Relaxed structures: Ga4TeSe2S

One point defect at a time was put into Ga4TeSe2S: Ga vacancy (site 3 of 4); Se-on-Te antisite; H interstitial. The perfect cell has 32 atoms. Its lattice was held, and the atoms relaxed.

A neutral Ga vacancy (site 3 of 4) in Ga4TeSe2S (P3m1), 32-atom cell, spin-polarized, relaxed in PBE+D3(BJ) (GPAW):
31
Lattice="3.8192 -6.6151 0 -7.6384 0 0 0 0 -15.857" pbc="T T T"
Ga -1.894 -3.312 -14.783
Ga -7.628 -0.013 -14.783
Ga -3.816 -0.003 -14.757
Ga 1.906 -3.307 -14.732
Se -1.911 -5.513 -13.609
Se 1.929 -5.534 -13.6
Se -3.792 -2.213 -13.6
Se -0.009 -2.201 -13.57
Te 0.161 -4.747 -10.478
Te -5.358 -1.076 -10.478
Te -3.77 -4.44 -10.414
Te -1.003 -1.627 -9.196
Ga -1.869 -5.537 -9.018
Ga 2.041 -5.647 -8.93
Ga -3.638 -2.254 -8.93
Ga -2.108 -5.399 -6.595
Ga -0.373 -1.991 -6.589
Ga 1.768 -5.358 -6.52
Ga -4.025 -2.162 -6.52
S -0.205 -4.198 -5.682
S -6.016 -1.033 -5.682
S -3.951 -4.335 -5.46
S -2.184 -0.946 -5.455
Se -1.909 -5.514 -2.537
Se 1.893 -5.496 -2.502
Se -3.843 -2.201 -2.502
Se -0.003 -2.205 -2.539
Ga -1.908 -3.306 -1.38
Ga -0.002 -0.004 -1.38
Ga -0.01 -6.61 -1.35
Ga 1.889 -3.297 -1.332

A neutral Se-on-Te antisite in Ga4TeSe2S (P3m1), 32-atom cell, relaxed in PBE+D3(BJ) (GPAW):
{"group": "P3m1", "cell": {"a": 7.638, "c": 15.857}, "sites": [["Ga", "1b", "1/3", "2/3", 0.0822], ["Ga", "1b", "1/3", "2/3", 0.9272], ["Ga", "1c", "2/3", "1/3", 0.4112], ["Ga", "1c", "2/3", "1/3", 0.5654], ["Ga", "3d", 0.1638, 0.3276, 0.5669], ["Ga", "3d", 0.1661, 0.3322, 0.4122], ["Ga", "3d", 0.3329, 0.1665, 0.9285], ["Ga", "3d", 0.3331, 0.1665, 0.0831], ["S", "1a", 0, 0, 0.3483], ["S", "3d", 0.0007, 0.5004, 0.3494], ["Se", "1a", 0, 0, 0.641], ["Se", "1c", "2/3", "1/3", 0.1561], ["Se", "1c", "2/3", "1/3", 0.8551], ["Se", "3d", 0.1661, 0.3321, 0.8541], ["Se", "3d", 0.167, 0.334, 0.156], ["Te", "3d", 0.5005, 0.001, 0.6544]]}

A neutral H interstitial in Ga4TeSe2S (P3m1), 32-atom cell, spin-polarized, relaxed in PBE+D3(BJ) (GPAW):
{"group": "P3m1", "cell": {"a": 7.638, "c": 15.857}, "sites": [["Ga", "1a", 0, 0, 0.0796], ["Ga", "1a", 0, 0, 0.9241], ["Ga", "1b", "1/3", "2/3", 0.404], ["Ga", "1b", "1/3", "2/3", 0.5581], ["Ga", "3d", 0.3332, 0.1666, 0.4052], ["Ga", "3d", 0.3347, 0.1673, 0.56], ["Ga", "3d", 0.5037, 0.0074, 0.081], ["Ga", "3d", 0.5214, 0.0429, 0.9274], ["H", "1b", "1/3", "2/3", 0.7802], ["S", "1c", "2/3", "1/3", 0.3428], ["S", "3d", 0.1665, 0.333, 0.3422], ["Se", "1b", "1/3", "2/3", 0.1485], ["Se", "1b", "1/3", "2/3", 0.8756], ["Se", "3d", 0.3274, 0.1637, 0.8449], ["Se", "3d", 0.3311, 0.1655, 0.1545], ["Te", "1c", "2/3", "1/3", 0.6494], ["Te", "3d", 0.1673, 0.3346, 0.6484]]}
